Relaxed structures: CsO2

In CsO2, every O atom was replaced by C or N. Each began in the structure of CsO2, and the atoms and the lattice relaxed within its symmetry.

CsO2 (I4/mmm), relaxed in rev-vdW-DF2 (VASP):
{"group": "I4/mmm", "cell": {"a": 4.349, "c": 7.226}, "sites": [["Cs", "2a", 0, 0, 0], ["O", "4e", 0, 0, 0.4064]]}

CsO2 (I4/mmm), relaxed in r2SCAN+SOC (our DFT code):
{"group": "I4/mmm", "cell": {"a": 4.365, "c": 7.239}, "sites": [["Cs", "2a", 0, 0, 0], ["O", "4e", 0, 0, 0.4082]]}

CsO2 (I4/mmm), relaxed in MS-PBEl (VASP):
{"group": "I4/mmm", "cell": {"a": 4.532, "c": 7.509}, "sites": [["Cs", "2a", 0, 0, 0], ["O", "4e", 0, 0, 0.4089]]}

CsO2 (I4/mmm), relaxed in HSE06 (our DFT code):
{"group": "I4/mmm", "cell": {"a": 4.428, "c": 7.237}, "sites": [["Cs", "2a", 0, 0, 0], ["O", "4e", 0, 0, 0.4096]]}

CsO2 (I4/mmm), relaxed in WC (SIESTA):
{"group": "I4/mmm", "cell": {"a": 4.285, "c": 7.183}, "sites": [["Cs", "2a", 0, 0, 0], ["O", "4e", 0, 0, 0.406]]}

CsC2 (I4/mmm), relaxed in r2SCAN (our DFT code):
{"group": "I4/mmm", "cell": {"a": 4.888, "c": 7.47}, "sites": [["C", "4e", 0, 0, 0.4161], ["Cs", "2a", 0, 0, 0]]}

CsC2 (I4/mmm), relaxed in PBEsol (our DFT code):
{"group": "I4/mmm", "cell": {"a": 4.824, "c": 7.157}, "sites": [["C", "4e", 0, 0, 0.412], ["Cs", "2a", 0, 0, 0]]}

CsC2 (I4/mmm), relaxed in rev-vdW-DF2 (VASP):
{"group": "I4/mmm", "cell": {"a": 4.822, "c": 7.367}, "sites": [["C", "4e", 0, 0, 0.4144], ["Cs", "2a", 0, 0, 0]]}

CsC2 (I4/mmm), relaxed in r2SCAN+SOC (our DFT code):
{"group": "I4/mmm", "cell": {"a": 4.888, "c": 7.424}, "sites": [["C", "4e", 0, 0, 0.4157], ["Cs", "2a", 0, 0, 0]]}

CsC2 (I4/mmm), relaxed in MS-PBEl (VASP):
{"group": "I4/mmm", "cell": {"a": 5.042, "c": 7.793}, "sites": [["C", "4e", 0, 0, 0.419], ["Cs", "2a", 0, 0, 0]]}

CsC2 (I4/mmm), relaxed in HSE06 (our DFT code):
{"group": "I4/mmm", "cell": {"a": 4.949, "c": 7.31}, "sites": [["C", "4e", 0, 0, 0.4144], ["Cs", "2a", 0, 0, 0]]}

CsC2 (I4/mmm), relaxed in WC (SIESTA):
{"group": "I4/mmm", "cell": {"a": 4.793, "c": 7.22}, "sites": [["C", "4e", 0, 0, 0.4102], ["Cs", "2a", 0, 0, 0]]}

CsN2 (I4/mmm), relaxed in rev-vdW-DF2 (VASP):
{"group": "I4/mmm", "cell": {"a": 4.572, "c": 7.271}, "sites": [["Cs", "2a", 0, 0, 0], ["N", "4e", 0, 0, 0.4196]]}

CsN2 (I4/mmm), relaxed in r2SCAN+SOC (our DFT code):
{"group": "I4/mmm", "cell": {"a": 4.609, "c": 7.299}, "sites": [["Cs", "2a", 0, 0, 0], ["N", "4e", 0, 0, 0.4209]]}

CsN2 (I4/mmm), relaxed in MS-PBEl (VASP):
{"group": "I4/mmm", "cell": {"a": 4.767, "c": 7.456}, "sites": [["Cs", "2a", 0, 0, 0], ["N", "4e", 0, 0, 0.4214]]}

CsN2 (I4/mmm), relaxed in HSE06 (our DFT code):
{"group": "I4/mmm", "cell": {"a": 4.676, "c": 7.295}, "sites": [["Cs", "2a", 0, 0, 0], ["N", "4e", 0, 0, 0.4217]]}

CsN2 (I4/mmm), relaxed in WC (SIESTA):
{"group": "I4/mmm", "cell": {"a": 4.489, "c": 7.174}, "sites": [["Cs", "2a", 0, 0, 0], ["N", "4e", 0, 0, 0.4163]]}

CsN2 (I4/mmm), held on the lattice of CsO2, relaxed in rev-vdW-DF2 (VASP):
{"group": "I4/mmm", "cell": {"a": 4.35, "c": 7.228}, "sites": [["Cs", "2a", 0, 0, 0], ["N", "4e", 0, 0, 0.4191]]}

CsN2 (I4/mmm), held on the lattice of CsO2, relaxed in r2SCAN+SOC (our DFT code):
{"group": "I4/mmm", "cell": {"a": 4.365, "c": 7.239}, "sites": [["Cs", "2a", 0, 0, 0], ["N", "4e", 0, 0, 0.4203]]}

CsN2 (I4/mmm), held on the lattice of CsO2, relaxed in MS-PBEl (VASP):
{"group": "I4/mmm", "cell": {"a": 4.532, "c": 7.509}, "sites": [["Cs", "2a", 0, 0, 0], ["N", "4e", 0, 0, 0.4219]]}

CsN2 (I4/mmm), held on the lattice of CsO2, relaxed in HSE06 (our DFT code):
{"group": "I4/mmm", "cell": {"a": 4.427, "c": 7.236}, "sites": [["Cs", "2a", 0, 0, 0], ["N", "4e", 0, 0, 0.421]]}

CsN2 (I4/mmm), held on the lattice of CsO2, relaxed in WC (SIESTA):
{"group": "I4/mmm", "cell": {"a": 4.286, "c": 7.183}, "sites": [["Cs", "2a", 0, 0, 0], ["N", "4e", 0, 0, 0.4165]]}
